Crystal record: PbMoS4 (Cmmm)

PbMoS4 was modelled from PbRuO4 (Cmmm; itself made from RuO2 by substitution) by replacing O by S, then replacing Ru by Mo.

Method
The geometry is from PBEsol (VASP, 450 eV cutoff) under symmetry constraints. Single-point runs followed with r2SCAN (VASP). Values from the machine-learned potential MACE-MPA-0 follow a separate relaxation.

Computing times, on virtual CPUs of a shared server
Method | k-points | One run
PBEsol (VASP) | 6×6×9 | 2.7 min on 2 CPUs
r2SCAN (VASP) | 6×6×9 | 3.1 min on 6 CPUs
MACE-MPA-0 | n/a | under 1 s on 1 CPU
One run is the wall time to compute the 6-atom cell from scratch, at fixed geometry with those k-points, plus any analysis of its bands, orbitals and charges, which differs between methods.

A machine-learned potential finds that this structure, once disturbed, distorts and gains at least 281 meV per atom. The density of states is a broadened average over interpolated bands, and can be 20% or more from the value at the Fermi level itself. The formation energy's elemental references include the S8 molecule. Bulk PbMoS4 was computed with parallel spins. At its relaxed geometry under PBEsol, one antiparallel start ends within 15 meV per magnetic atom, so the true order is left open.

Properties
Formation energy (eV/atom): PBEsol gives −0.171, MACE-MPA-0 gives −0.176
Spin moment per atom (μB): PBEsol gives 0.06, r2SCAN gives 0.08
Volume per atom (Å³): PBEsol gives 23.25, MACE-MPA-0 gives 24.76
Density of states at E_F (states/eV per atom): PBEsol gives 0.54, r2SCAN gives 0.47

It has no band gap in PBEsol, and the states at the Fermi level are mainly S p and Mo d. Local-orbital PBEsol in the program SIESTA disagrees on the formation energy, giving −0.308 eV/atom.

Stability
At 0 K, MACE-MPA-0 finds it unstable, with imaginary vibration at the zone centre (down to 121i cm⁻¹).

Structure
The crystal is orthorhombic, Cmmm (No. 65), with a = 8.625 Å, b = 8.671 Å, c = 3.731 Å. Its sites are S 4j (0, 0.177, 1/2), 4g (0.269, 0, 0); Mo 2a (0, 0, 0); Pb 2c (0, 1/2, 1/2).